Relaxed structures: Zr3NbC4

The amount of B in Zr3NbC4 was varied, by putting it in place of one C atom (next to 2 Nb and 4 Zr) in cells of 48, 32 and 16 atoms. In each cell the atoms and the lattice relaxed.

Zr3NbC4 (Cmmm), relaxed in LDA (VASP):
{"group": "Cmmm", "cell": {"a": 6.503, "b": 9.181, "c": 3.247}, "sites": [["C", "4h", 0.2428, 0.5, 0.5], ["C", "4i", 0, 0.254, 0], ["Nb", "2b", 0, 0.5, 0], ["Zr", "2a", 0, 0, 0], ["Zr", "4f", 0.25, 0.25, 0.5]]}

Zr3NbC4 (Cmmm), relaxed in HSE06 (our DFT code):
{"group": "Cmmm", "cell": {"a": 6.549, "b": 9.235, "c": 3.269}, "sites": [["C", "4h", 0.2416, 0.5, 0.5], ["C", "4i", 0, 0.2549, 0], ["Nb", "2b", 0, 0.5, 0], ["Zr", "2a", 0, 0, 0], ["Zr", "4f", 0.25, 0.25, 0.5]]}

B substituting for C (next to 2 Nb and 4 Zr) in Zr3NbC4 (Cmmm), 4.17% B, relaxed in r2SCAN (our DFT code):
48
Lattice="3.2945 -4.652 6.5777 3.2945 4.652 6.5777 -6.5918 0 6.5791" pbc="T T T"
Nb -3.297 0 3.292
Zr -0.022 0 3.31
Zr 1.646 -2.323 4.929
C -4.89 0 4.927
C -1.701 0 4.929
C 1.7 0 4.947
Zr 1.646 2.323 4.929
C 0 -2.37 6.582
C 3.288 -2.275 6.572
Nb -3.286 0 6.562
Zr -0.001 0 6.584
Nb 3.279 0 6.555
C 3.288 2.275 6.572
C 0 2.37 6.582
Zr -1.651 -2.325 8.223
Zr 1.65 -2.325 8.223
B -4.879 0 8.224
C -1.69 0 8.227
C 1.697 0 8.225
Zr -1.651 2.325 8.223
Zr 1.65 2.325 8.223
C -0.001 -2.368 9.867
C -3.291 -2.292 9.869
C 3.288 -2.274 9.87
Nb -3.28 0 9.873
Zr -0.006 0 9.862
Nb 3.286 0 9.878
C -3.291 2.292 9.869
C 3.288 2.274 9.87
C -0.001 2.368 9.867
Zr -1.65 -2.327 11.514
Zr 1.646 -2.318 11.513
C -1.696 0 11.519
C 1.698 0 11.507
C 4.881 0 11.509
Zr -1.65 2.327 11.514
Zr 1.646 2.318 11.513
Zr 6.566 0 13.133
C 0.004 -2.359 13.154
Zr 0.008 0 13.151
Nb 3.305 0 13.176
C 0.004 2.359 13.154
Zr -1.652 -2.287 14.8
C -1.7 0 14.804
C 1.701 0 14.799
C 4.873 0 14.793
Zr -1.652 2.287 14.8
Zr 0.012 0 16.451

B substituting for C (next to 2 Nb and 4 Zr) in Zr3NbC4 (Cmmm), 4.17% B, relaxed in PBEsol (our DFT code):
48
Lattice="3.2663 -4.6127 6.5229 3.2663 4.6127 6.5229 -6.5344 0 6.5238" pbc="T T T"
Zr -0.025 0 3.285
Zr 1.632 -2.302 4.888
C -4.848 0 4.886
C -1.686 0 4.891
C 1.686 0 4.903
Zr 1.632 2.302 4.888
C 0 -2.35 6.526
C 3.261 -2.259 6.519
Nb -3.249 0 6.501
Zr 0.002 0 6.53
Nb 3.252 0 6.508
C 0 2.35 6.526
C 3.261 2.259 6.519
Zr -1.637 -2.303 8.154
Zr 1.635 -2.308 8.154
B -4.839 0 8.155
C -1.677 0 8.157
C 1.684 0 8.156
Zr -1.637 2.303 8.154
Zr 1.635 2.308 8.154
C -3.263 -2.271 9.787
C -0.001 -2.348 9.784
C 3.261 -2.258 9.787
Nb -3.244 0 9.802
Zr -0.003 0 9.78
Nb 3.257 0 9.794
C -3.263 2.271 9.787
C -0.001 2.348 9.784
C 3.261 2.258 9.787
Zr -1.634 -2.31 11.419
Zr 1.633 -2.298 11.417
C -1.683 0 11.419
C 1.685 0 11.413
C 4.841 0 11.414
Zr -1.634 2.31 11.419
Zr 1.633 2.298 11.417
C 0.003 -2.341 13.044
Zr 0.009 0 13.041
Zr 6.505 0 13.021
C 0.003 2.341 13.044
Nb 3.272 0 13.06
Zr -1.638 -2.267 14.677
C -1.686 0 14.679
C 1.687 0 14.676
C 4.835 0 14.672
Zr -1.638 2.267 14.677
Zr 0.011 0 16.313
Nb 3.262 0 16.305

B substituting for C (next to 2 Nb and 4 Zr) in Zr3NbC4 (Cmmm), 4.17% B, relaxed in HSE06 (our DFT code):
48
Lattice="3.2781 -4.6281 6.5434 3.2781 4.6281 6.5434 -6.559 0 6.5448" pbc="T T T"
Nb -3.279 0 3.277
Zr -0.022 0 3.293
Zr 1.638 -2.312 4.904
C -4.864 0 4.901
C -1.694 0 4.903
C 1.694 0 4.922
Zr 1.638 2.312 4.904
C 0 -2.36 6.548
C 3.272 -2.261 6.537
Nb -3.269 0 6.527
Zr -0.002 0 6.549
Nb 3.263 0 6.519
C 3.272 2.261 6.537
C 0 2.36 6.548
Zr -1.642 -2.314 8.18
Zr 1.642 -2.312 8.18
B -4.854 0 8.182
C -1.683 0 8.185
C 1.691 0 8.183
Zr -1.642 2.314 8.18
Zr 1.642 2.312 8.18
C -0.001 -2.358 9.816
C -3.275 -2.279 9.818
C 3.272 -2.259 9.819
Nb -3.265 0 9.82
Zr -0.007 0 9.809
Nb 3.271 0 9.827
C -3.275 2.279 9.818
C 3.272 2.259 9.819
C -0.001 2.358 9.816
C 1.691 0 11.447
C 4.854 0 11.448
Zr -1.642 -2.314 11.453
Zr 1.638 -2.306 11.453
C -1.688 0 11.46
Zr -1.642 2.314 11.453
Zr 1.638 2.306 11.453
C 0.004 -2.348 13.085
Zr 0.008 0 13.082
Nb 3.29 0 13.109
Zr 6.535 0 13.065
C 0.004 2.348 13.085
Zr -1.644 -2.275 14.723
C -1.694 0 14.727
C 1.694 0 14.721
C 4.847 0 14.715
Zr -1.644 2.275 14.723
Zr 0.013 0 16.366

B substituting for C (next to 2 Nb and 4 Zr) in Zr3NbC4 (Cmmm), 6.25% B, relaxed in r2SCAN (our DFT code):
{"group": "Imm2", "cell": {"a": 9.306, "b": 13.167, "c": 6.598}, "sites": [["B", "2b", 0, 0.5, 0.7402], ["C", "2a", 0, 0, 0.2576], ["C", "2a", 0, 0, 0.7424], ["C", "2b", 0, 0.5, 0.2586], ["C", "4d", 0, 0.2491, 0.258], ["C", "4d", 0, 0.2493, 0.742], ["C", "8e", 0.2445, 0.1253, 0.5009], ["C", "8e", 0.2463, 0.3749, 0.499], ["Nb", "4d", 0, 0.1263, 0.5007], ["Nb", "4d", 0, 0.3749, 0.4981], ["Zr", "4c", 0.2459, 0, 0.2505], ["Zr", "4c", 0.2499, 0, 0.7497], ["Zr", "4d", 0, 0.1252, 0.9984], ["Zr", "4d", 0, 0.3736, 0.0033], ["Zr", "8e", 0.2494, 0.2502, 0.7501]]}

B substituting for C (next to 2 Nb and 4 Zr) in Zr3NbC4 (Cmmm), 6.25% B, relaxed in PBEsol (our DFT code):
{"group": "Imm2", "cell": {"a": 9.229, "b": 13.056, "c": 6.539}, "sites": [["B", "2b", 0, 0.5, 0.7406], ["C", "2a", 0, 0, 0.2579], ["C", "2a", 0, 0, 0.7421], ["C", "2b", 0, 0.5, 0.2581], ["C", "4d", 0, 0.2494, 0.742], ["C", "4d", 0, 0.2494, 0.258], ["C", "8e", 0.2447, 0.1252, 0.5007], ["C", "8e", 0.2462, 0.3749, 0.4992], ["Nb", "4d", 0, 0.1259, 0.501], ["Nb", "4d", 0, 0.3741, 0.4972], ["Zr", "4c", 0.2457, 0, 0.2505], ["Zr", "4c", 0.2498, 0.5, 0.2499], ["Zr", "4d", 0, 0.1252, 0.9984], ["Zr", "4d", 0, 0.3734, 0.0037], ["Zr", "8e", 0.2492, 0.2503, 0.75]]}

B substituting for C (next to 2 Nb and 4 Zr) in Zr3NbC4 (Cmmm), 6.25% B, relaxed in HSE06 (our DFT code):
{"group": "Imm2", "cell": {"a": 9.257, "b": 13.098, "c": 6.566}, "sites": [["B", "2b", 0, 0.5, 0.74], ["C", "2a", 0, 0, 0.2579], ["C", "2a", 0, 0, 0.7422], ["C", "2b", 0, 0.5, 0.2589], ["C", "4d", 0, 0.2491, 0.2583], ["C", "4d", 0, 0.2494, 0.7417], ["C", "8e", 0.2442, 0.1253, 0.5009], ["C", "8e", 0.2462, 0.3749, 0.499], ["Nb", "4d", 0, 0.1264, 0.5006], ["Nb", "4d", 0, 0.3749, 0.4981], ["Zr", "4c", 0.2458, 0, 0.2505], ["Zr", "4c", 0.2498, 0, 0.7497], ["Zr", "4d", 0, 0.1252, 0.9984], ["Zr", "4d", 0, 0.3736, 0.0034], ["Zr", "8e", 0.2494, 0.2501, 0.7501]]}

B substituting for C (next to 2 Nb and 4 Zr) in Zr3NbC4 (Cmmm), 12.5% B, relaxed in r2SCAN (our DFT code):
16
Lattice="0 0 6.5967 3.3038 -4.6651 3.2983 3.3038 4.6651 -3.2983" pbc="T T T"
C 3.304 2.29 0
B 1.717 0 1.649
C 4.9 0 1.649
C 3.304 -2.29 3.298
Nb 3.311 0 3.304
Zr 6.595 0 3.31
C 3.304 2.29 3.298
Zr 1.652 -2.331 4.947
Zr 4.953 -2.305 4.947
C 1.704 0 4.947
C 4.909 0 4.947
Zr 1.652 2.331 4.948
Zr 4.953 2.305 4.947
C 3.304 -2.29 6.597
Nb 3.311 0 6.591
Zr 6.595 0 6.585

B substituting for C (next to 2 Nb and 4 Zr) in Zr3NbC4 (Cmmm), 12.5% B, relaxed in PBEsol (our DFT code):
16
Lattice="0 0 6.5397 3.2757 -4.6251 3.2698 3.2757 4.6251 -3.2698" pbc="T T T"
Zr 1.638 2.312 -1.635
C 3.276 2.27 0.001
B 1.699 0 1.635
C 4.859 0 1.635
C 3.276 -2.27 3.269
Nb 3.287 0 3.281
Zr 6.537 0 3.283
C 3.276 2.27 3.269
Zr 1.638 -2.312 4.905
Zr 4.911 -2.285 4.905
C 1.69 0 4.905
C 4.865 0 4.905
Zr 4.911 2.285 4.905
C 3.276 -2.27 6.54
Nb 3.287 0 6.529
Zr 6.537 0 6.526

B substituting for C (next to 2 Nb and 4 Zr) in Zr3NbC4 (Cmmm), 12.5% B, relaxed in LDA (VASP):
16
Lattice="0 0 6.516 3.2639 -4.6093 3.258 3.2639 4.6093 -3.258" pbc="T T T"
Zr 1.632 2.304 -1.629
C 3.264 2.268 0.001
B 1.69 0 1.629
C 4.848 0 1.629
C 3.264 -2.268 3.257
Nb 3.274 0 3.267
Zr 6.513 0 3.272
C 3.264 2.268 3.257
Zr 1.632 -2.304 4.887
Zr 4.893 -2.277 4.887
C 1.677 0 4.887
C 4.854 0 4.887
Zr 4.893 2.277 4.887
C 3.264 -2.268 6.517
Nb 3.274 0 6.507
Zr 6.513 0 6.502

B substituting for C (next to 2 Nb and 4 Zr) in Zr3NbC4 (Cmmm), 12.5% B, relaxed in HSE06 (our DFT code):
16
Lattice="0 0 6.5635 3.2876 -4.6412 3.2817 3.2876 4.6412 -3.2817" pbc="T T T"
C 3.288 2.276 0
B 1.709 0 1.641
C 4.874 0 1.641
C 3.288 -2.276 3.281
Nb 3.296 0 3.288
Zr 6.563 0 3.294
C 3.288 2.276 3.281
Zr 1.644 -2.319 4.923
Zr 4.929 -2.293 4.923
C 1.697 0 4.923
C 4.883 0 4.923
Zr 1.644 2.319 4.923
Zr 4.929 2.293 4.923
C 3.288 -2.276 6.564
Nb 3.296 0 6.557
Zr 6.563 0 6.552
